Tetragonal MgCd5Y8Ag2 from first principles

This crystal was derived from Mg3La4Ag (P4/mmm) by replacing La by Y, then replacing 83.3% of the Mg by Cd in an ordered pattern.

r2SCAN: meta-GGA DFT (VASP), gave the structure
PBEsol: plane-wave DFT (VASP), relaxed for itself
PET-MAD-S 1.6: machine-learned potential, relaxed for itself
SG4: plane-wave DFT (VASP), at the r2SCAN geometry

Computing times, on virtual CPUs of a shared Intel Xeon server
Method | k-points | One run
r2SCAN (VASP) | 6×6×6 | 3.5 min on 16 CPUs
PBEsol (VASP) | 6×6×6 | 3.4 min on 16 CPUs
SG4 (VASP) | 6×6×6 | 8.6 min on 4 CPUs
PET-MAD-S 1.6 | n/a | 1.3 s on 1 CPU
One run is the wall time to compute the 16-atom cell from scratch, at fixed geometry with those k-points, plus any analysis of its bands, orbitals and charges, which differs between methods.

SG4 is a GGA for solids, built on the semiclassical atom's expansion to fourth order. The density of states is a broadened average over interpolated bands, and can be 20% or more from the value at the Fermi level itself.

{"space_group": "I4/mmm (No. 139)", "abc_angstrom": [5.236, 5.236, 29.922], "angles": [90, 90, 90], "sites": [["Cd", "2a", 0, 0, 0], ["Mg", "2b", 0, 0, 0.5], ["Cd", "4e", 0, 0, 0.127], ["Cd", "4e", 0, 0, 0.374], ["Ag", "4e", 0, 0, 0.2494], ["Y", "8g", 0, 0.5, 0.0646], ["Y", "8g", 0, 0.5, 0.1912]]}

Formation energy (eV/atom): r2SCAN gives −0.366, PBEsol gives −0.333, PET-MAD-S 1.6 gives −0.355
Volume per atom (Å³): r2SCAN gives 25.63, PBEsol gives 24.66, PET-MAD-S 1.6 gives 25.64
Bulk modulus (GPa): PET-MAD-S 1.6 gives 60
Density of states within 0.4 eV of E_F (states/eV per atom): r2SCAN gives 0.77, PBEsol gives 0.94, SG4 gives 0.93

It has no band gap in r2SCAN.

At 0 K, PET-MAD-S 1.6 finds no imaginary vibration in a supercell of 64 atoms.